Trigonal Dy2MnRu from first principles

The starting structure is that of Ce2RuAl (P63cm), with Ce replaced by Dy, and Al replaced by Mn.

Method
VASP relaxed the atoms and the lattice in PBE, with PBE PAW potentials (Mn_pv, Ru_pv, Dy_3), a 520 eV cutoff, Gaussian smearing of 0.1 eV and 4×4×3 k-points along the computed cell's own vectors. The spins are collinear and spin–orbit coupling is left out, so no moment has an orbital part. An atom's moment is the part within a sphere round it, so the atoms' moments needn't add up to the cell's. In a test, such moments on V to Ni lay typically 0.2 to 0.4 μB from measured ordered moments. In a test, a search of spin orders like the one below ended with antiparallel spins for three in four known antiferromagnets, and with parallel ones for seven in eight ferromagnets.

Computing times, on virtual CPUs of a shared Intel Xeon server
Method | k-points | Work | Runs | Total CPU time
PBE (VASP) | 4×4×3 | 1 cell of 24 atoms, relaxed | 17 | 22 h
A total includes any relaxation, mostly from another method's geometry, and further runs for band edges, spin states, other properties or references, whose cells and meshes can differ.

The 4f electrons of Dy are frozen in the core, as in Dy³⁺, so no computed moment includes theirs. By Hund's rules the free ion has 10 μB, from spin and orbit together, and a crystal's field can lower that. The PBE formation energy is against the pure elements, each relaxed by the same method, and has no fitted corrections. In a test on known compounds, such values lay typically 0.05 eV per atom from measured enthalpies, and over 0.18 in one case of ten. It doesn't show whether the crystal is stable against other compounds.

Structure
The crystal is trigonal (P3c1). Its 24-atom cell in JSON:
{"lattice_angstrom": [[7.53, 0.0, 0.0], [-3.765, 6.5211, 0.0], [0.0, 0.0, 10.7971]], "species": ["Mn", "Mn", "Mn", "Mn", "Mn", "Mn", "Ru", "Ru", "Ru", "Ru", "Ru", "Ru", "Dy", "Dy", "Dy", "Dy", "Dy", "Dy", "Dy", "Dy", "Dy", "Dy", "Dy", "Dy"], "fractional": [[0.6667, 0.3333, 0.2616], [0.3333, 0.6667, 0.3286], [0.3333, 0.6667, 0.8286], [0.6667, 0.3333, 0.7616], [0.0, 0.0, 0.4117], [0.0, 0.0, 0.9117], [0.9965, 0.3295, 0.3349], [0.3329, 0.0035, 0.3349], [0.6705, 0.6671, 0.3349], [0.9965, 0.6671, 0.8349], [0.6705, 0.0035, 0.8349], [0.3329, 0.3295, 0.8349], [0.9667, 0.6043, 0.4842], [0.6376, 0.0333, 0.4842], [0.3957, 0.3624, 0.4842], [0.9667, 0.3624, 0.9842], [0.3957, 0.0333, 0.9842], [0.6376, 0.6043, 0.9842], [0.0229, 0.7302, 0.1852], [0.7072, 0.9771, 0.1852], [0.2698, 0.2928, 0.1852], [0.0229, 0.2928, 0.6852], [0.2698, 0.9771, 0.6852], [0.7072, 0.7302, 0.6852]]}

Spin moments in μB, without the 4f electrons of Dy, in the same order of atoms:
PBE: 3.25 −3.22 3.22 −3.25 3.23 −3.23 0.03 0.03 0.03 −0.03 −0.03 −0.03 0.00 0.00 0.00 0.00 0.00 0.00 0.00 0.00 0.00 0.00 0.00 0.00

Results
Property | Method and value
Net spin moment of the 24-atom cell, without the 4f electrons of Dy | PBE gives 0.00 μB
Formation energy | PBE gives −0.067 eV/atom
Volume | PBE gives 22.09 Å³ per atom

In PBE the state given has antiparallel spins that cancel, and no gap or one of under 0.1 eV. Its spins started with sizes of 4 μB on Mn. The crystal was first relaxed from a start with parallel spins, and two other patterns of signs were then tried at that geometry. The lower lay 76 meV per atom of Mn below the first state, so it was relaxed in its turn and is the one given. The first had parallel spins, with a net moment of 18.27 μB for this cell. An order that wasn't tried may lie lower. The relaxation kept the symmetry of the atoms and their starting spins. Any distortions of under 0.02 Å were then averaged out. The crystal started in the space group P63cm and ended in P3c1. That change may belong to this one state at 0 K, and need not be seen in a sample.